Relaxed structures: PdIn

The amount of Ti in PdIn was varied, by putting it in place of one In atom in cells of 32, 16 and 8 atoms. In each cell the atoms and the lattice relaxed.

Ti substituting for In in PdIn (Pm-3m), 6.25% Ti, relaxed in PBEsol:
{"group": "Fm-3m", "cell": {"a": 12.962}, "sites": [["In", "4b", 0, 0, 0.5], ["In", "8c", 0.25, 0.25, 0.25], ["In", "24d", 0, 0.25, 0.25], ["In", "24e", 0, 0, 0.2499], ["Pd", "32f", 0.1209, 0.1209, 0.1209], ["Pd", "32f", 0.1255, 0.1255, 0.3745], ["Ti", "4a", 0, 0, 0]]}

Ti substituting for In in PdIn (Pm-3m), 6.25% Ti, relaxed in HSE06:
{"group": "Fm-3m", "cell": {"a": 13.054}, "sites": [["In", "4b", 0, 0, 0.5], ["In", "8c", 0.25, 0.25, 0.25], ["In", "24d", 0, 0.25, 0.25], ["In", "24e", 0, 0, 0.2504], ["Pd", "32f", 0.1203, 0.1203, 0.1203], ["Pd", "32f", 0.1256, 0.1256, 0.3744], ["Ti", "4a", 0, 0, 0]]}

Ti substituting for In in PdIn (Pm-3m), 6.25% Ti, relaxed in HISS:
{"group": "Fm-3m", "cell": {"a": 13.011}, "sites": [["In", "4b", 0, 0, 0.5], ["In", "8c", 0.25, 0.25, 0.25], ["In", "24d", 0, 0.25, 0.25], ["In", "24e", 0, 0, 0.2505], ["Pd", "32f", 0.1205, 0.1205, 0.1205], ["Pd", "32f", 0.1256, 0.1256, 0.3744], ["Ti", "4a", 0, 0, 0]]}

Ti substituting for In in PdIn (Pm-3m), 12.5% Ti, relaxed in PBEsol:
{"group": "Pm-3m", "cell": {"a": 6.466}, "sites": [["In", "1b", 0.5, 0.5, 0.5], ["In", "3c", 0, 0.5, 0.5], ["In", "3d", 0, 0, 0.5], ["Pd", "8g", 0.2433, 0.2433, 0.2433], ["Ti", "1a", 0, 0, 0]]}

Ti substituting for In in PdIn (Pm-3m), 12.5% Ti, relaxed in HSE06:
{"group": "Pm-3m", "cell": {"a": 6.51}, "sites": [["In", "1b", 0.5, 0.5, 0.5], ["In", "3c", 0, 0.5, 0.5], ["In", "3d", 0, 0, 0.5], ["Pd", "8g", 0.2423, 0.2423, 0.2423], ["Ti", "1a", 0, 0, 0]]}

Ti substituting for In in PdIn (Pm-3m), 12.5% Ti, relaxed in HISS:
{"group": "Pm-3m", "cell": {"a": 6.489}, "sites": [["In", "1b", 0.5, 0.5, 0.5], ["In", "3c", 0, 0.5, 0.5], ["In", "3d", 0, 0, 0.5], ["Pd", "8g", 0.2427, 0.2427, 0.2427], ["Ti", "1a", 0, 0, 0]]}

Ti substituting for In in PdIn (Pm-3m), 25% Ti, spin-polarized, relaxed in PBEsol:
{"group": "Im-3m", "cell": {"a": 6.441}, "sites": [["In", "6b", 0, 0, 0.5], ["Pd", "8c", 0.25, 0.25, 0.25], ["Ti", "2a", 0, 0, 0]]}

Ti substituting for In in PdIn (Pm-3m), 25% Ti, spin-polarized, relaxed in HSE06 (doubtful):
{"group": "Im-3m", "cell": {"a": 6.502}, "sites": [["In", "6b", 0, 0, 0.5], ["Pd", "8c", 0.25, 0.25, 0.25], ["Ti", "2a", 0, 0, 0]]}

Ti substituting for In in PdIn (Pm-3m), 25% Ti, spin-polarized, relaxed in HISS (doubtful):
{"group": "Im-3m", "cell": {"a": 6.491}, "sites": [["In", "6b", 0, 0, 0.5], ["Pd", "8c", 0.25, 0.25, 0.25], ["Ti", "2a", 0, 0, 0]]}
